Relaxed structures: VRhCoPt

In VRhCoPt, every Pt atom was replaced by Ni, Pd or Ir. Each began in the structure of VRhCoPt, and the atoms and the lattice relaxed within its symmetry.

VRhCoPt (Pmmm), spin-polarized, relaxed in LDA (GPAW):
{"group": "Pmmm", "cell": {"a": 3.63, "b": 3.66, "c": 3.751}, "sites": [["Co", "1g", 0, 0.5, 0.5], ["Pt", "1d", 0.5, 0, 0.5], ["Rh", "1f", 0.5, 0.5, 0], ["V", "1a", 0, 0, 0]]}

VRhCoPd (Pmmm), spin-polarized, relaxed in LDA (GPAW):
{"group": "Pmmm", "cell": {"a": 3.629, "b": 3.643, "c": 3.739}, "sites": [["Co", "1d", 0.5, 0, 0.5], ["Pd", "1g", 0, 0.5, 0.5], ["Rh", "1f", 0.5, 0.5, 0], ["V", "1a", 0, 0, 0]]}

VRhCoNi (Pmmm), held on the lattice of VRhCoPt, spin-polarized, relaxed in PBEsol (VASP) (doubtful):
{"group": "Pmmm", "cell": {"a": 3.663, "b": 3.695, "c": 3.779}, "sites": [["Co", "1g", 0, 0.5, 0.5], ["Ni", "1d", 0.5, 0, 0.5], ["Rh", "1f", 0.5, 0.5, 0], ["V", "1a", 0, 0, 0]]}
